Relaxed structures: AlBP2

Shear strain was applied to AlBP2 between [1-100] and [0001]. The strain is the decrease of the right angle between them, in hundredths of a radian. Indices refer to the conventional cell of the ordered crystal (R3m). On the cubic axes of the simpler crystal in which B and Al aren't told apart, [0001] is of the type <111> and [1-100] is of the type <211>. Only the atoms relaxed in the strained cells.

AlBP2 (R3m), +1.2% shear strain between [1-100] and [0001], relaxed in r2SCAN (VASP):
{"group": "Cm", "cell": {"a": 6.107, "b": 3.526, "c": 6.259, "beta": 108.29}, "sites": [["Al", "2a", 0.4997, 0.5, 0.0039], ["B", "2a", 0.0028, 0.5, 0.5061], ["P", "2a", 0.1123, 0.5, 0.8379], ["P", "2a", 0.1351, 0, 0.4021]]}

AlBP2 (R3m), +1.2% shear strain between [1-100] and [0001], relaxed in PBEsol (Quantum ESPRESSO):
{"group": "Cm", "cell": {"a": 6.068, "b": 3.504, "c": 6.26, "beta": 108.16}, "sites": [["Al", "2a", 0.0002, 0, 0.0057], ["B", "2a", 0.0025, 0.5, 0.5051], ["P", "2a", 0.1115, 0.5, 0.8354], ["P", "2a", 0.1358, 0, 0.4037]]}

AlBP2 (R3m), +1.2% shear strain between [1-100] and [0001], relaxed in LDA (GPAW):
{"group": "Cm", "cell": {"a": 6.031, "b": 3.482, "c": 6.224, "beta": 108.15}, "sites": [["Al", "2a", 0.0002, 0, 0.0059], ["B", "2a", 0.0025, 0.5, 0.505], ["P", "2a", 0.1114, 0.5, 0.8352], ["P", "2a", 0.1359, 0, 0.4039]]}

AlBP2 (R3m), +2.4% shear strain between [1-100] and [0001], relaxed in r2SCAN (VASP):
{"group": "Cm", "cell": {"a": 6.107, "b": 3.526, "c": 6.236, "beta": 107.67}, "sites": [["Al", "2a", 0.4982, 0.5, 0.0039], ["B", "2a", 0.0036, 0.5, 0.5061], ["P", "2a", 0.112, 0.5, 0.8379], ["P", "2a", 0.1362, 0, 0.402]]}

AlBP2 (R3m), +2.4% shear strain between [1-100] and [0001], relaxed in PBEsol (Quantum ESPRESSO):
{"group": "Cm", "cell": {"a": 6.069, "b": 3.504, "c": 6.237, "beta": 107.54}, "sites": [["Al", "2a", 0.4986, 0.5, 0.0058], ["B", "2a", 0.0032, 0.5, 0.5051], ["P", "2a", 0.1112, 0.5, 0.8355], ["P", "2a", 0.137, 0, 0.4037]]}

AlBP2 (R3m), +2.4% shear strain between [1-100] and [0001], relaxed in LDA (GPAW):
{"group": "Cm", "cell": {"a": 6.031, "b": 3.482, "c": 6.202, "beta": 107.54}, "sites": [["Al", "2a", 0.4986, 0.5, 0.0059], ["B", "2a", 0.0033, 0.5, 0.505], ["P", "2a", 0.111, 0.5, 0.8352], ["P", "2a", 0.1372, 0, 0.4038]]}

AlBP2 (R3m), +3.6% shear strain between [1-100] and [0001], relaxed in r2SCAN (VASP):
{"group": "Cm", "cell": {"a": 6.108, "b": 3.526, "c": 6.213, "beta": 107.05}, "sites": [["Al", "2a", 0.4966, 0.5, 0.004], ["B", "2a", 0.0044, 0.5, 0.5061], ["P", "2a", 0.1117, 0.5, 0.8379], ["P", "2a", 0.1373, 0, 0.4019]]}

AlBP2 (R3m), +3.6% shear strain between [1-100] and [0001], relaxed in PBEsol (Quantum ESPRESSO):
{"group": "Cm", "cell": {"a": 6.069, "b": 3.504, "c": 6.215, "beta": 106.92}, "sites": [["Al", "2a", 0.4968, 0.5, 0.0059], ["B", "2a", 0.0041, 0.5, 0.5051], ["P", "2a", 0.1107, 0.5, 0.8355], ["P", "2a", 0.1384, 0, 0.4036]]}

AlBP2 (R3m), +3.6% shear strain between [1-100] and [0001], relaxed in LDA (GPAW):
{"group": "Cm", "cell": {"a": 6.032, "b": 3.482, "c": 6.179, "beta": 106.91}, "sites": [["Al", "2a", 0.4968, 0.5, 0.006], ["B", "2a", 0.0041, 0.5, 0.505], ["P", "2a", 0.1106, 0.5, 0.8352], ["P", "2a", 0.1385, 0, 0.4038]]}
